Relaxed structures: HgAsP

Films of HgAsP with (11-20) faces were cut to different thicknesses. Each has the bulk's composition, and bare surfaces. Indices refer to the conventional cell of the ordered crystal (R3m). The in-plane lattice was held at the bulk's, and all atoms relaxed.

The (11-20) surface of HgAsP (R3m), 5.1 Å film, relaxed in PBEsol (our DFT code):
9
Lattice="7.4311 -0.0004 0 -1.547 5.6658 0 0 0 16.3908" pbc="T T F"
Hg -0.656 2.843 6.626
As 3.326 3.989 6.95
P 1.38 5.313 7.074
Hg 0.039 0.103 8.195
As 4.164 1.251 8.195
P 2.193 2.422 8.195
P 1.38 5.313 9.317
As 3.326 3.989 9.441
Hg -0.656 2.843 9.764

The (11-20) surface of HgAsP (R3m), 5.1 Å film, relaxed in r2SCAN (VASP):
9
Lattice="7.9256 0.1101 0 -1.5657 5.7342 0 0 0 16.3908" pbc="T T F"
Hg -0.667 2.865 6.565
As 3.533 4.092 6.944
P 1.634 5.459 7.076
Hg 0.031 0.056 8.195
As 4.406 1.329 8.195
P 2.442 2.515 8.195
P 1.634 5.459 9.314
As 3.533 4.092 9.446
Hg -0.667 2.865 9.826

The (11-20) surface of HgAsP (R3m), 10.2 Å film, relaxed in PBEsol (our DFT code):
18
Lattice="7.4311 -0.0004 0 -1.547 5.6658 0 0 0 21.4769" pbc="T T F"
As 3.391 4.189 6.372
P 4.682 0.741 6.575
Hg -0.399 1.48 7.878
P 2.04 3.004 7.904
Hg 5.809 4.247 7.923
As 3.806 1.585 8.573
As 2.734 4.169 9.848
P 2.508 0.07 9.87
Hg 6.336 2.911 10.665
Hg 7.109 0.078 10.812
As 3.508 1.336 11.628
P 1.735 2.903 11.607
As 3.032 4.418 12.904
P 2.813 0.171 13.573
Hg 6.582 1.415 13.554
Hg -1.173 4.313 13.599
P 3.909 3.574 14.902
As 4.164 1.356 15.105

The (11-20) surface of HgAsP (R3m), 20.3 Å film, relaxed in PBEsol (our DFT code):
36
Lattice="7.4311 -0.0004 0 -1.547 5.6658 0 0 0 31.6491" pbc="T T F"
As 2.704 3.78 6.176
P 1.331 5.579 6.223
Hg 5.386 4.698 7.028
Hg 6.745 2.035 7.378
As 3.734 1.023 8.034
P 2.128 2.721 8.171
As 3.3 3.981 9.771
P 1.486 5.503 9.961
Hg -0.745 3.236 10.238
As 4.23 1.175 11.504
P 2.45 2.724 11.586
Hg 0.12 0.22 11.844
As 3.519 4.025 13.248
P 1.73 5.576 13.273
Hg -0.573 2.987 13.385
As 4.32 1.196 14.969
P 2.523 2.736 14.979
Hg 0.24 0.101 15.051
Hg -0.533 2.934 16.598
As 3.546 4.029 16.68
P 1.75 5.569 16.67
Hg 0.2 0.154 18.264
As 4.292 1.192 18.401
P 2.504 2.743 18.376
Hg -0.653 3.053 19.805
As 3.457 4.008 20.145
P 1.676 5.557 20.063
Hg 0.028 0.403 21.411
P 2.26 2.67 21.688
As 4.074 1.148 21.878
P 1.354 5.553 23.478
As 2.961 3.856 23.615
Hg 5.971 4.868 24.271
Hg 6.159 1.865 24.621
P 2.105 2.746 25.426
As 3.478 0.947 25.473
